Relaxed structures: Mn6CuAlC2

In Mn6CuAlC2, one Mn atom in 24 (site 1 of 3) was replaced by Li, Ti or Fe. All runs used one cell of 40 atoms, in which the atoms and the lattice relaxed.

Li substituting for Mn (site 1 of 3) in Mn6CuAlC2 (P4/mmm), 1 in 24, spin-polarized, relaxed in PBEsol:
{"group": "I4/mmm", "cell": {"a": 7.514, "c": 15.134}, "sites": [["Al", "8f", 0.25, 0.25, 0.25], ["C", "4e", 0, 0, 0.1248], ["C", "4e", 0, 0, 0.3744], ["C", "8g", 0, 0.5, 0.1255], ["Cu", "8h", 0.2464, 0.2464, 0.5], ["Li", "2a", 0, 0, 0], ["Mn", "2b", 0, 0, 0.5], ["Mn", "4c", 0, 0.5, 0], ["Mn", "4d", 0, 0.5, 0.25], ["Mn", "4e", 0, 0, 0.2502], ["Mn", "16n", 0, 0.2485, 0.1281], ["Mn", "16n", 0, 0.2504, 0.3717]]}

Ti substituting for Mn (site 1 of 3) in Mn6CuAlC2 (P4/mmm), 1 in 24, spin-polarized, relaxed in PBEsol:
{"group": "I4/mmm", "cell": {"a": 7.515, "c": 15.288}, "sites": [["Al", "8f", 0.25, 0.25, 0.25], ["C", "4e", 0, 0, 0.1239], ["C", "4e", 0, 0, 0.3679], ["C", "8g", 0, 0.5, 0.1256], ["Cu", "8h", 0.2476, 0.2476, 0], ["Mn", "2a", 0, 0, 0], ["Mn", "4c", 0, 0.5, 0], ["Mn", "4d", 0, 0.5, 0.25], ["Mn", "4e", 0, 0, 0.2474], ["Mn", "16n", 0, 0.25, 0.1289], ["Mn", "16n", 0, 0.2501, 0.3702], ["Ti", "2b", 0, 0, 0.5]]}

Fe substituting for Mn (site 1 of 3) in Mn6CuAlC2 (P4/mmm), 1 in 24, spin-polarized, relaxed in PBEsol:
{"group": "I4/mmm", "cell": {"a": 7.53, "c": 15.062}, "sites": [["Al", "8f", 0.25, 0.25, 0.25], ["C", "4e", 0, 0, 0.1239], ["C", "4e", 0, 0, 0.3741], ["C", "8g", 0, 0.5, 0.1254], ["Cu", "8h", 0.2489, 0.2489, 0.5], ["Fe", "2a", 0, 0, 0], ["Mn", "2b", 0, 0, 0.5], ["Mn", "4c", 0, 0.5, 0], ["Mn", "4d", 0, 0.5, 0.25], ["Mn", "4e", 0, 0, 0.2488], ["Mn", "16n", 0, 0.2497, 0.1265], ["Mn", "16n", 0, 0.2501, 0.3715]]}
